Relaxed structures: Ca2N

In Ca2N, every Ca atom was replaced by Mg, Sr or Ba. Each began in the structure of Ca2N, and the atoms and the lattice relaxed within its symmetry.

Ca2N (R-3m), relaxed in r2SCAN+D3(BJ) (our DFT code):
{"group": "R-3m", "cell": {"a": 3.572, "c": 19.057}, "sites": [["Ca", "6c", 0, 0, 0.268], ["N", "3a", 0, 0, 0]]}

Ca2N (R-3m), relaxed in rVV10 (our DFT code):
{"group": "R-3m", "cell": {"a": 3.604, "c": 19.04}, "sites": [["Ca", "6c", 0, 0, 0.2673], ["N", "3a", 0, 0, 0]]}

Ca2N (R-3m), relaxed in vdW-DF3-opt2 (Quantum ESPRESSO):
{"group": "R-3m", "cell": {"a": 3.57, "c": 18.953}, "sites": [["Ca", "6c", 0, 0, 0.2673], ["N", "3a", 0, 0, 0]]}

Ca2N (R-3m), relaxed in HSE06+D3(BJ) (our DFT code):
{"group": "R-3m", "cell": {"a": 3.541, "c": 18.693}, "sites": [["Ca", "6c", 0, 0, 0.267], ["N", "3a", 0, 0, 0]]}

Mg2N (R-3m), relaxed in r2SCAN+D3(BJ) (our DFT code):
{"group": "R-3m", "cell": {"a": 3.176, "c": 15.498}, "sites": [["Mg", "6c", 0, 0, 0.2663], ["N", "3a", 0, 0, 0]]}

Mg2N (R-3m), relaxed in rVV10 (our DFT code):
{"group": "R-3m", "cell": {"a": 3.221, "c": 15.615}, "sites": [["Mg", "6c", 0, 0, 0.2661], ["N", "3a", 0, 0, 0]]}

Mg2N (R-3m), relaxed in rev-vdW-DF2 (CP2K):
{"group": "R-3m", "cell": {"a": 3.242, "c": 15.816}, "sites": [["Mg", "6c", 0, 0, 0.2664], ["N", "3a", 0, 0, 0]]}

Sr2N (R-3m), relaxed in r2SCAN+D3(BJ) (our DFT code):
{"group": "R-3m", "cell": {"a": 3.815, "c": 20.798}, "sites": [["N", "3a", 0, 0, 0], ["Sr", "6c", 0, 0, 0.2678]]}

Sr2N (R-3m), relaxed in rVV10 (our DFT code):
{"group": "R-3m", "cell": {"a": 3.849, "c": 20.647}, "sites": [["N", "3a", 0, 0, 0], ["Sr", "6c", 0, 0, 0.2665]]}

Ba2N (R-3m), unstable to distortion according to a learned potential, relaxed in r2SCAN+D3(BJ) (our DFT code):
{"group": "R-3m", "cell": {"a": 3.985, "c": 22.729}, "sites": [["Ba", "6c", 0, 0, 0.2678], ["N", "3a", 0, 0, 0]]}

Ba2N (R-3m), unstable to distortion according to a learned potential, relaxed in rVV10 (our DFT code):
{"group": "R-3m", "cell": {"a": 4.021, "c": 22.42}, "sites": [["Ba", "6c", 0, 0, 0.266], ["N", "3a", 0, 0, 0]]}

Ba2N (R-3m), unstable to distortion according to a learned potential, relaxed in vdW-DF3-opt2 (Quantum ESPRESSO):
{"group": "R-3m", "cell": {"a": 3.97, "c": 22.386}, "sites": [["Ba", "6c", 0, 0, 0.2663], ["N", "3a", 0, 0, 0]]}

Ba2N (R-3m), unstable to distortion according to a learned potential, relaxed in HSE06+D3(BJ) (our DFT code):
{"group": "R-3m", "cell": {"a": 3.935, "c": 22.12}, "sites": [["Ba", "6c", 0, 0, 0.2663], ["N", "3a", 0, 0, 0]]}

Sr2N (R-3m), held on the lattice of Ca2N, relaxed in r2SCAN+D3(BJ) (our DFT code):
{"group": "R-3m", "cell": {"a": 3.572, "c": 19.061}, "sites": [["N", "3a", 0, 0, 0], ["Sr", "6c", 0, 0, 0.2611]]}

Sr2N (R-3m), held on the lattice of Ca2N, relaxed in rVV10 (our DFT code):
{"group": "R-3m", "cell": {"a": 3.604, "c": 19.018}, "sites": [["N", "3a", 0, 0, 0], ["Sr", "6c", 0, 0, 0.2599]]}

Sr2N (R-3m), held on the lattice of Ca2N, relaxed in rev-vdW-DF2 (CP2K):
{"group": "R-3m", "cell": {"a": 3.604, "c": 19.086}, "sites": [["N", "3a", 0, 0, 0], ["Sr", "6c", 0, 0, 0.2604]]}
